Relaxed structures: CaZnIn4

The outermost plane of Ca on both faces of a (110) film of CaZnIn4 was replaced by Li, Mg or Sr. The film has 36 atoms in its cell. They relaxed, at the in-plane lattice that an earlier step gave it.

A (110) film of CaZnIn4, about 13 Å thick (on the ordered crystal's own axes), relaxed in PBEsol:
36
Lattice="7.4284 0 0 0 8.9442 0 0 0 25.3922" pbc="T T F"
In 5.571 8.267 6.642
Ca 1.857 7.232 7.001
Zn 5.571 5.573 7.175
In 0.388 4.042 7.368
In 3.326 4.042 7.368
In 0.196 1.051 8.121
In 3.518 1.051 8.121
In 4.087 6.915 9.256
In 7.056 6.915 9.256
Zn 1.857 5.383 9.553
Ca 5.571 3.633 9.938
In 1.857 2.717 10.17
In 5.571 0.486 10.593
Ca 1.857 8.555 11.058
Zn 5.571 6.71 11.625
In 0.359 5.183 11.945
In 3.356 5.183 11.945
In 0 2.22 12.696
In 3.714 2.22 12.696
In 4.073 8.202 13.447
In 7.07 8.202 13.447
Zn 1.857 6.675 13.767
Ca 5.571 4.83 14.334
In 1.857 3.955 14.8
In 5.571 1.724 15.222
Ca 1.857 0.808 15.454
Zn 5.571 8.002 15.839
In 0.372 6.47 16.136
In 3.342 6.47 16.136
In 3.91 3.39 17.271
In 7.232 3.39 17.271
In 4.103 0.399 18.024
In 7.04 0.399 18.024
Zn 1.857 7.812 18.218
Ca 5.571 6.153 18.391
In 1.857 5.118 18.75

A (110) film of CaZnIn4, about 13 Å thick (on the ordered crystal's own axes), relaxed in r2SCAN:
36
Lattice="7.4284 0 0 0 8.9442 0 0 0 25.3922" pbc="T T F"
In 5.571 8.283 6.523
Ca 1.857 7.204 6.898
Zn 5.571 5.586 7.099
In 0.386 4.037 7.272
In 3.329 4.037 7.272
In 0.21 1.039 8.023
In 3.505 1.039 8.023
In 4.092 6.911 9.204
In 7.051 6.911 9.204
Zn 1.857 5.382 9.505
Ca 5.571 3.613 9.88
In 1.857 2.714 10.111
In 5.571 0.468 10.555
Ca 1.857 8.556 11.037
Zn 5.571 6.705 11.611
In 0.362 5.179 11.922
In 3.353 5.179 11.922
In 0 2.22 12.696
In 3.714 2.22 12.696
In 4.076 8.206 13.47
In 7.067 8.206 13.47
Zn 1.857 6.68 13.781
Ca 5.571 4.829 14.355
In 1.857 3.973 14.837
In 5.571 1.727 15.281
Ca 1.857 0.828 15.513
Zn 5.571 8.003 15.887
In 0.378 6.474 16.188
In 3.336 6.474 16.188
In 3.924 3.402 17.37
In 7.219 3.402 17.37
In 4.1 0.404 18.121
In 7.043 0.404 18.121
Zn 1.857 7.799 18.293
Ca 5.571 6.181 18.494
In 1.857 5.102 18.869

A (110) film of CaZnIn4, about 13 Å thick (on the ordered crystal's own axes), with Li for the outermost Ca, relaxed in PBEsol:
36
Lattice="7.4284 0 0 0 8.9442 0 0 0 25.1095" pbc="T T F"
In 5.571 8.119 6.431
Zn 5.571 5.443 7.029
In 0.409 3.969 7.2
In 3.305 3.969 7.2
Li 1.857 7.542 7.322
In 3.726 1.019 8.106
In 7.416 1.019 8.106
In 4.084 6.892 9.045
In 7.059 6.892 9.045
Zn 1.857 5.349 9.34
Ca 5.571 3.611 9.806
In 1.857 2.659 10.006
In 5.571 0.446 10.568
Ca 1.857 8.516 10.94
Zn 5.571 6.698 11.468
In 0.366 5.185 11.753
In 3.348 5.185 11.753
In 0 2.22 12.555
In 3.714 2.22 12.555
In 4.08 8.2 13.356
In 7.062 8.2 13.356
Zn 1.857 6.687 13.641
Ca 5.571 4.869 14.169
In 1.857 3.995 14.541
In 5.571 1.782 15.103
Ca 1.857 0.83 15.303
Zn 5.571 8.036 15.769
In 0.37 6.493 16.065
In 3.344 6.493 16.065
In 0.012 3.422 17.003
In 3.702 3.422 17.003
Li 5.571 5.843 17.788
In 4.123 0.472 17.91
In 7.019 0.472 17.91
Zn 1.857 7.942 18.081
In 1.857 5.266 18.678

A (110) film of CaZnIn4, about 13 Å thick (on the ordered crystal's own axes), with Li for the outermost Ca, relaxed in r2SCAN:
36
Lattice="7.4284 0 0 0 8.9442 0 0 0 25.1095" pbc="T T F"
In 5.571 8.097 6.288
Zn 5.571 5.426 6.972
In 0.41 3.946 7.126
In 3.304 3.946 7.126
Li 1.857 7.536 7.247
In 3.763 0.985 8.03
In 7.38 0.985 8.03
In 4.088 6.877 8.987
In 7.055 6.877 8.987
Zn 1.857 5.332 9.324
Ca 5.571 3.591 9.772
In 1.857 2.634 9.941
In 5.571 0.423 10.552
Ca 1.857 8.505 10.922
Zn 5.571 6.672 11.442
In 0.374 5.179 11.749
In 3.34 5.179 11.749
In 0 2.22 12.555
In 3.714 2.22 12.555
In 4.088 8.206 13.361
In 7.054 8.206 13.361
Zn 1.857 6.713 13.667
Ca 5.571 4.88 14.188
In 1.857 4.017 14.558
In 5.571 1.806 15.169
Ca 1.857 0.85 15.338
Zn 5.571 8.053 15.785
In 0.373 6.508 16.122
In 3.341 6.508 16.122
In 0.049 3.456 17.079
In 3.665 3.456 17.079
Li 5.571 5.849 17.862
In 4.124 0.495 17.983
In 7.018 0.495 17.983
Zn 1.857 7.958 18.138
In 1.857 5.287 18.822

A (110) film of CaZnIn4, about 13 Å thick (on the ordered crystal's own axes), with Mg for the outermost Ca, relaxed in PBEsol:
36
Lattice="7.4284 0 0 0 8.9442 0 0 0 25.1095" pbc="T T F"
In 5.571 8.23 6.431
Zn 5.571 5.572 7.029
In 0.413 4.148 7.144
In 3.301 4.148 7.144
Mg 1.857 7.521 7.224
In 0.131 1.104 7.947
In 3.583 1.104 7.947
In 4.092 6.939 9.108
In 7.051 6.939 9.108
Zn 1.857 5.402 9.376
Ca 5.571 3.663 9.751
In 1.857 2.718 9.991
In 5.571 0.49 10.453
Ca 1.857 8.569 10.959
Zn 5.571 6.71 11.507
In 0.362 5.177 11.767
In 3.352 5.177 11.767
In 0 2.22 12.555
In 3.714 2.22 12.555
In 4.076 8.208 13.342
In 7.066 8.208 13.342
Zn 1.857 6.675 13.602
Ca 5.571 4.816 14.15
In 1.857 3.951 14.656
In 5.571 1.723 15.119
Ca 1.857 0.778 15.358
Zn 5.571 7.983 15.734
In 0.378 6.446 16.002
In 3.337 6.446 16.002
In 3.846 3.337 17.162
In 7.297 3.337 17.162
Mg 5.571 5.864 17.885
In 4.127 0.293 17.965
In 7.015 0.293 17.965
Zn 1.857 7.813 18.081
In 1.857 5.155 18.678

A (110) film of CaZnIn4, about 13 Å thick (on the ordered crystal's own axes), with Mg for the outermost Ca, relaxed in r2SCAN:
36
Lattice="7.4284 0 0 0 8.9442 0 0 0 25.1095" pbc="T T F"
In 5.571 8.235 6.325
In 0.414 4.151 7.039
In 3.3 4.151 7.039
Zn 5.571 5.575 6.953
Mg 1.857 7.535 7.22
In 0.136 1.096 7.854
In 3.579 1.096 7.854
In 4.1 6.924 9.061
In 7.042 6.924 9.061
Zn 1.857 5.392 9.321
Ca 5.571 3.635 9.683
In 1.857 2.71 9.922
In 5.571 0.469 10.408
Ca 1.857 8.567 10.948
Zn 5.571 6.71 11.502
In 0.364 5.174 11.735
In 3.35 5.174 11.735
In 0 2.22 12.555
In 3.714 2.22 12.555
In 4.078 8.211 13.374
In 7.064 8.211 13.374
Zn 1.857 6.675 13.608
Ca 5.571 4.818 14.162
In 1.857 3.972 14.701
In 5.571 1.731 15.187
Ca 1.857 0.805 15.426
Zn 5.571 7.993 15.789
In 0.386 6.46 16.048
In 3.328 6.46 16.048
In 3.85 3.345 17.256
In 7.293 3.345 17.256
Mg 5.571 5.85 17.889
In 4.128 0.29 18.07
In 7.015 0.29 18.07
Zn 1.857 7.81 18.156
In 1.857 5.15 18.785

A (110) film of CaZnIn4, about 13 Å thick (on the ordered crystal's own axes), with Sr for the outermost Ca, relaxed in PBEsol:
36
Lattice="7.4284 0 0 0 8.9442 0 0 0 25.1095" pbc="T T F"
In 5.571 8.273 6.501
Sr 1.857 7.216 6.628
Zn 5.571 5.564 7.026
In 0.38 4.003 7.247
In 3.335 4.003 7.247
In 0.174 1.045 8.025
In 3.54 1.045 8.025
In 4.083 6.911 9.103
In 7.059 6.911 9.103
Zn 1.857 5.383 9.405
Ca 5.571 3.631 9.822
In 1.857 2.718 10.039
In 5.571 0.482 10.471
Ca 1.857 8.549 10.921
Zn 5.571 6.709 11.47
In 0.361 5.188 11.804
In 3.353 5.188 11.804
In 0 2.22 12.555
In 3.714 2.22 12.555
In 4.076 8.197 13.306
In 7.067 8.197 13.306
Zn 1.857 6.676 13.639
Ca 5.571 4.836 14.189
In 1.857 3.959 14.639
In 5.571 1.723 15.07
Ca 1.857 0.809 15.288
Zn 5.571 8.001 15.704
In 0.369 6.474 16.007
In 3.345 6.474 16.007
In 3.888 3.396 17.084
In 7.254 3.396 17.084
In 4.094 0.437 17.862
In 7.049 0.437 17.862
Zn 1.857 7.821 18.084
Sr 5.571 6.169 18.482
In 1.857 5.112 18.608

A (110) film of CaZnIn4, about 13 Å thick (on the ordered crystal's own axes), with Sr for the outermost Ca, relaxed in r2SCAN:
36
Lattice="7.4284 0 0 0 8.9442 0 0 0 25.1095" pbc="T T F"
In 5.571 8.283 6.383
Sr 1.857 7.186 6.506
Zn 5.571 5.569 6.949
In 0.376 3.988 7.157
In 3.338 3.988 7.157
In 0.188 1.025 7.936
In 3.526 1.025 7.936
In 4.088 6.903 9.048
In 7.054 6.903 9.048
Zn 1.857 5.381 9.361
Ca 5.571 3.612 9.769
In 1.857 2.714 9.985
In 5.571 0.462 10.431
Ca 1.857 8.547 10.898
Zn 5.571 6.701 11.454
In 0.365 5.185 11.785
In 3.349 5.185 11.785
In 0 2.22 12.555
In 3.714 2.22 12.555
In 4.079 8.2 13.325
In 7.063 8.2 13.325
Zn 1.857 6.684 13.656
Ca 5.571 4.838 14.211
In 1.857 3.978 14.678
In 5.571 1.727 15.124
Ca 1.857 0.829 15.34
Zn 5.571 8.004 15.749
In 0.374 6.482 16.062
In 3.34 6.482 16.062
In 3.902 3.416 17.173
In 7.241 3.416 17.173
In 4.091 0.453 17.953
In 7.052 0.453 17.953
Zn 1.857 7.816 18.16
Sr 5.571 6.199 18.604
In 1.857 5.102 18.727
